Relaxed structures: In2Ga3AlN6

One point defect at a time was put into In2Ga3AlN6: N vacancy (site 1 of 6); N vacancy (site 3 of 6). The perfect cell has 48 atoms. Its lattice was held, and the atoms relaxed.

A neutral N vacancy (site 1 of 6) in In2Ga3AlN6 (P3m1), 48-atom cell, spin-polarized, relaxed in PBEsol:
{"group": "P3m1", "cell": {"a": 6.55, "c": 16.21}, "sites": [["Al", "1c", "2/3", "1/3", 0.6696], ["Al", "3d", 0.1664, 0.3329, 0.6679], ["Ga", "1a", 0, 0, 0.5117], ["Ga", "1b", "1/3", "2/3", 0.8224], ["Ga", "1c", "2/3", "1/3", 0.1669], ["Ga", "3d", 0.1714, 0.3428, 0.164], ["Ga", "3d", 0.3291, 0.1646, 0.8253], ["Ga", "3d", 0.5001, 0.0002, 0.5118], ["In", "1a", 0, 0, 0.0132], ["In", "1b", "1/3", "2/3", 0.3379], ["In", "3d", 0.333, 0.1665, 0.3391], ["In", "3d", 0.5004, 0.0009, 0.9931], ["N", "1a", 0, 0, 0.6323], ["N", "1b", "1/3", "2/3", 0.4724], ["N", "1b", "1/3", "2/3", 0.9403], ["N", "1c", "2/3", "1/3", 0.2851], ["N", "1c", "2/3", "1/3", 0.7869], ["N", "3d", 0.1655, 0.3311, 0.2821], ["N", "3d", 0.1663, 0.3327, 0.7841], ["N", "3d", 0.321, 0.1605, 0.9441], ["N", "3d", 0.3331, 0.1666, 0.4725], ["N", "3d", 0.5002, 0.0005, 0.6328], ["N", "3d", 0.5011, 0.0022, 0.1273]]}

A neutral N vacancy (site 3 of 6) in In2Ga3AlN6 (P3m1), 48-atom cell, spin-polarized, relaxed in PBEsol:
{"group": "P3m1", "cell": {"a": 6.55, "c": 16.21}, "sites": [["Al", "1b", "1/3", "2/3", 0.6663], ["Al", "3d", 0.334, 0.167, 0.6662], ["Ga", "1a", 0, 0, 0.8223], ["Ga", "1b", "1/3", "2/3", 0.1665], ["Ga", "1c", "2/3", "1/3", 0.5111], ["Ga", "3d", 0.1708, 0.3416, 0.5091], ["Ga", "3d", 0.3289, 0.1645, 0.1696], ["Ga", "3d", 0.5005, 0.001, 0.8228], ["In", "1a", 0, 0, 0.3577], ["In", "1c", "2/3", "1/3", 0.9981], ["In", "3d", 0.1664, 0.3329, 0.9955], ["In", "3d", 0.5003, 0.0005, 0.3377], ["N", "1a", 0, 0, 0.9404], ["N", "1b", "1/3", "2/3", 0.2846], ["N", "1b", "1/3", "2/3", 0.7825], ["N", "1c", "2/3", "1/3", 0.1328], ["N", "1c", "2/3", "1/3", 0.6315], ["N", "3d", 0.1658, 0.3316, 0.63], ["N", "3d", 0.1664, 0.3327, 0.1291], ["N", "3d", 0.321, 0.1605, 0.2887], ["N", "3d", 0.3331, 0.1666, 0.7824], ["N", "3d", 0.5008, 0.0015, 0.9411], ["N", "3d", 0.5009, 0.0018, 0.4719]]}
